Trigonal Nb3Ru4Sn from first principles

Nb3Ru4Sn was built from Nb3Ru4In (R-3m) by replacing In by Sn.

We optimised the atoms and lattice with plane-wave PBEsol, keeping the symmetry. For comparison we relaxed it with the hybrid HSE06, the machine-learned potential PET-MAD-S 1.6 and r2SCAN.

Computing times, on virtual CPUs of a shared AMD EPYC server
Method | k-points | One run
PBEsol | 9×9×9 | 52 s on 1 CPU
r2SCAN | 9×9×9 | 1.7 min on 1 CPU
HSE03 | 7×7×7 | 93 s on 8 CPUs
HSE06 | 7×7×7 | 1.7 min on 8 CPUs
PET-MAD-S 1.6 | n/a | under 1 s on 1 CPU
One run is the wall time to compute the 8-atom cell from scratch, at fixed geometry with those k-points, plus any analysis of its bands, orbitals and charges, which differs between methods.

A machine-learned potential finds that this structure, once disturbed, distorts and gains at least 13 meV per atom. PBEsol: This metal's shear constants change too much with the k-mesh or smearing to give. HSE06 tends to make a metal's bands too wide and its moments too large, so a GGA is often nearer to measurement. The density of states is a broadened average over interpolated bands, and can be 20% or more from the value at the Fermi level itself. A review of the runs doubts the density of states, as the average over energy may be far from the value at the Fermi level itself, and can even change the other way.

Trigonal, R-3m (No. 166, hexagonal axes), with a = 4.419 Å, c = 22.145 Å
Nb 3a (0, 0, 0), 6c (0, 0, 0.2528)
Ru 6c (0, 0, 0.1241), 6c (0, 0, 0.3778)
Sn 3b (0, 0, 1/2)

At 0 K, PBEsol finds it unstable against strain.

Method | Formation energy (eV/atom) | Volume per atom (Å³) | Density of states at E_F (states/eV per atom) | Highest phonon at Γ (cm⁻¹)
PBEsol | −0.220 | 15.60 | 1.21 | 212
HSE06 | −0.382 | 15.62 | 0.82 | n/a
PET-MAD-S 1.6 | −0.278 | 16.00 | n/a | 200
r2SCAN | −0.265 | 15.87 | 1.15 | 212

It has no band gap in PBEsol, and the states at the Fermi level are mainly Ru d and Nb d. It has none in HSE03 or HSE06 either.